Relaxed structures: PdS

A uniaxial stress strained PdS along [100]. Positive strain is tensile. The atoms and the rest of the lattice relaxed, so that the only stress is the imposed one.

PdS (P42/m), relaxed in HSE06 (VASP):
{"group": "P4_2/m", "cell": {"a": 6.448, "c": 6.614}, "sites": [["Pd", "2c", 0, 0.5, 0], ["Pd", "2e", 0, 0, 0.25], ["Pd", "4j", 0.256, 0.5333, 0.5], ["S", "8k", 0.1929, 0.308, 0.228]]}

PdS (P42/m), relaxed in BEEF-vdW (VASP):
{"group": "P4_2/m", "cell": {"a": 6.564, "c": 6.712}, "sites": [["Pd", "2c", 0, 0.5, 0], ["Pd", "2e", 0, 0, 0.25], ["Pd", "4j", 0.2573, 0.5319, 0.5], ["S", "8k", 0.1929, 0.3078, 0.2282]]}

PdS (P42/m), -1.2% uniaxial strain along [100], relaxed in HSE06 (VASP):
{"group": "P2/m", "cell": {"a": 6.37, "b": 6.635, "c": 6.481, "beta": 90.33}, "sites": [["Pd", "1c", 0, 0, 0.5], ["Pd", "1e", 0.5, 0.5, 0], ["Pd", "2i", 0, 0.2507, 0], ["Pd", "2m", 0.4675, 0, 0.2572], ["Pd", "2n", 0.2556, 0.5, 0.5335], ["S", "4o", 0.1929, 0.2283, 0.3087], ["S", "4o", 0.3079, 0.2725, 0.8063]]}

PdS (P42/m), -1.2% uniaxial strain along [100], relaxed in PBEsol (VASP):
{"group": "P2/m", "cell": {"a": 6.326, "b": 6.598, "c": 6.441, "beta": 90.4}, "sites": [["Pd", "1c", 0, 0, 0.5], ["Pd", "1e", 0.5, 0.5, 0], ["Pd", "2i", 0, 0.2513, 0], ["Pd", "2m", 0.4717, 0, 0.2597], ["Pd", "2n", 0.2575, 0.5, 0.5293], ["S", "4o", 0.1943, 0.2282, 0.3076], ["S", "4o", 0.3066, 0.2726, 0.8046]]}

PdS (P42/m), -1.2% uniaxial strain along [100], relaxed in r2SCAN (VASP):
{"group": "P2/m", "cell": {"a": 6.395, "b": 6.655, "c": 6.507, "beta": 90.35}, "sites": [["Pd", "1c", 0, 0, 0.5], ["Pd", "1e", 0.5, 0.5, 0], ["Pd", "2i", 0, 0.2508, 0], ["Pd", "2m", 0.4692, 0, 0.2584], ["Pd", "2n", 0.2569, 0.5, 0.532], ["S", "4o", 0.193, 0.2289, 0.3086], ["S", "4o", 0.3077, 0.2719, 0.8062]]}

PdS (P42/m), -1.2% uniaxial strain along [100], relaxed in BEEF-vdW (VASP):
{"group": "P2/m", "cell": {"a": 6.485, "b": 6.733, "c": 6.599, "beta": 90.34}, "sites": [["Pd", "1c", 0, 0, 0.5], ["Pd", "1e", 0.5, 0.5, 0], ["Pd", "2i", 0, 0.2509, 0], ["Pd", "2m", 0.4687, 0, 0.2583], ["Pd", "2n", 0.257, 0.5, 0.5321], ["S", "4o", 0.1928, 0.2284, 0.3085], ["S", "4o", 0.3077, 0.2722, 0.8064]]}

PdS (P42/m), +1.2% uniaxial strain along [100], relaxed in HSE06 (VASP):
{"group": "P2/m", "cell": {"a": 6.416, "b": 6.594, "c": 6.525, "beta": 90.31}, "sites": [["Pd", "1d", 0.5, 0, 0], ["Pd", "1f", 0, 0.5, 0.5], ["Pd", "2i", 0, 0.2493, 0], ["Pd", "2m", 0.2551, 0, 0.5342], ["Pd", "2n", 0.4668, 0.5, 0.2565], ["S", "4o", 0.1921, 0.2714, 0.3082], ["S", "4o", 0.3074, 0.2278, 0.807]]}

PdS (P42/m), +1.2% uniaxial strain along [100], relaxed in PBEsol (VASP):
{"group": "P2/m", "cell": {"a": 6.365, "b": 6.558, "c": 6.479, "beta": 90.38}, "sites": [["Pd", "1d", 0.5, 0, 0], ["Pd", "1f", 0, 0.5, 0.5], ["Pd", "2i", 0, 0.2488, 0], ["Pd", "2m", 0.2568, 0, 0.5298], ["Pd", "2n", 0.4711, 0.5, 0.2589], ["S", "4o", 0.1936, 0.2716, 0.307], ["S", "4o", 0.3061, 0.2276, 0.8053]]}

PdS (P42/m), +1.2% uniaxial strain along [100], relaxed in r2SCAN (VASP):
{"group": "P2/m", "cell": {"a": 6.44, "b": 6.614, "c": 6.55, "beta": 90.33}, "sites": [["Pd", "1d", 0.5, 0, 0], ["Pd", "1f", 0, 0.5, 0.5], ["Pd", "2i", 0, 0.2492, 0], ["Pd", "2m", 0.2563, 0, 0.5326], ["Pd", "2n", 0.4685, 0.5, 0.2577], ["S", "4o", 0.1923, 0.2709, 0.3081], ["S", "4o", 0.3073, 0.2284, 0.8069]]}

PdS (P42/m), +1.2% uniaxial strain along [100], relaxed in BEEF-vdW (VASP):
{"group": "P2/m", "cell": {"a": 6.53, "b": 6.692, "c": 6.643, "beta": 90.32}, "sites": [["Pd", "1d", 0.5, 0, 0], ["Pd", "1f", 0, 0.5, 0.5], ["Pd", "2i", 0, 0.2492, 0], ["Pd", "2m", 0.2565, 0, 0.5326], ["Pd", "2n", 0.4681, 0.5, 0.2577], ["S", "4o", 0.1921, 0.2713, 0.308], ["S", "4o", 0.3072, 0.228, 0.8071]]}

PdS (P42/m), +2.4% uniaxial strain along [100], relaxed in HSE06 (VASP):
{"group": "P2/m", "cell": {"a": 6.385, "b": 6.575, "c": 6.602, "beta": 90.61}, "sites": [["Pd", "1d", 0.5, 0, 0], ["Pd", "1f", 0, 0.5, 0.5], ["Pd", "2i", 0, 0.2487, 0], ["Pd", "2m", 0.2542, 0, 0.535], ["Pd", "2n", 0.467, 0.5, 0.2568], ["S", "4o", 0.1914, 0.2709, 0.3084], ["S", "4o", 0.3068, 0.2275, 0.807]]}

PdS (P42/m), +2.4% uniaxial strain along [100], relaxed in PBEsol (VASP):
{"group": "P2/m", "cell": {"a": 6.328, "b": 6.539, "c": 6.556, "beta": 90.73}, "sites": [["Pd", "1d", 0.5, 0, 0], ["Pd", "1f", 0, 0.5, 0.5], ["Pd", "2i", 0, 0.2477, 0], ["Pd", "2m", 0.2555, 0, 0.5305], ["Pd", "2n", 0.4713, 0.5, 0.2597], ["S", "4o", 0.1926, 0.2711, 0.3072], ["S", "4o", 0.3054, 0.2273, 0.8051]]}

PdS (P42/m), +2.4% uniaxial strain along [100], relaxed in r2SCAN (VASP):
{"group": "P2/m", "cell": {"a": 6.408, "b": 6.594, "c": 6.628, "beta": 90.63}, "sites": [["Pd", "1d", 0.5, 0, 0], ["Pd", "1f", 0, 0.5, 0.5], ["Pd", "2i", 0, 0.2485, 0], ["Pd", "2m", 0.2554, 0, 0.5334], ["Pd", "2n", 0.4686, 0.5, 0.2581], ["S", "4o", 0.1916, 0.2704, 0.3083], ["S", "4o", 0.3067, 0.2281, 0.8069]]}

PdS (P42/m), +2.4% uniaxial strain along [100], relaxed in BEEF-vdW (VASP):
{"group": "P2/m", "cell": {"a": 6.498, "b": 6.672, "c": 6.722, "beta": 90.61}, "sites": [["Pd", "1d", 0.5, 0, 0], ["Pd", "1f", 0, 0.5, 0.5], ["Pd", "2i", 0, 0.2485, 0], ["Pd", "2m", 0.2557, 0, 0.5334], ["Pd", "2n", 0.4682, 0.5, 0.2581], ["S", "4o", 0.1914, 0.2708, 0.3082], ["S", "4o", 0.3067, 0.2277, 0.807]]}

PdS (P42/m), +2.4% uniaxial strain along [100], other dimensions held, relaxed in HSE06 (VASP):
{"group": "P2/m", "cell": {"a": 6.448, "b": 6.614, "c": 6.602, "beta": 90.0}, "sites": [["Pd", "1d", 0.5, 0, 0], ["Pd", "1f", 0, 0.5, 0.5], ["Pd", "2i", 0, 0.2486, 0], ["Pd", "2m", 0.2547, 0, 0.4651], ["Pd", "2n", 0.4653, 0.5, 0.7441], ["S", "4o", 0.1907, 0.2712, 0.692], ["S", "4o", 0.3083, 0.2268, 0.1928]]}

PdS (P42/m), +2.4% uniaxial strain along [100], other dimensions held, relaxed in PBEsol (VASP):
{"group": "P2/m", "cell": {"a": 6.403, "b": 6.577, "c": 6.556, "beta": 90.0}, "sites": [["Pd", "1d", 0.5, 0, 0], ["Pd", "1f", 0, 0.5, 0.5], ["Pd", "2i", 0, 0.248, 0], ["Pd", "2m", 0.2562, 0, 0.4698], ["Pd", "2n", 0.4696, 0.5, 0.7419], ["S", "4o", 0.1919, 0.2713, 0.6934], ["S", "4o", 0.3071, 0.2266, 0.1945]]}

PdS (P42/m), +2.4% uniaxial strain along [100], other dimensions held, relaxed in r2SCAN (VASP):
{"group": "P2/m", "cell": {"a": 6.473, "b": 6.635, "c": 6.628, "beta": 90.0}, "sites": [["Pd", "1d", 0.5, 0, 0], ["Pd", "1f", 0, 0.5, 0.5], ["Pd", "2i", 0, 0.2486, 0], ["Pd", "2m", 0.2559, 0, 0.4669], ["Pd", "2n", 0.4671, 0.5, 0.7429], ["S", "4o", 0.1909, 0.2706, 0.6921], ["S", "4o", 0.3082, 0.2275, 0.1929]]}

PdS (P42/m), +2.4% uniaxial strain along [100], other dimensions held, relaxed in BEEF-vdW (VASP):
{"group": "P2/m", "cell": {"a": 6.564, "b": 6.712, "c": 6.722, "beta": 90.0}, "sites": [["Pd", "1d", 0.5, 0, 0], ["Pd", "1f", 0, 0.5, 0.5], ["Pd", "2i", 0, 0.2487, 0], ["Pd", "2m", 0.2561, 0, 0.4668], ["Pd", "2n", 0.4668, 0.5, 0.7428], ["S", "4o", 0.1907, 0.2712, 0.6922], ["S", "4o", 0.3081, 0.2271, 0.1927]]}
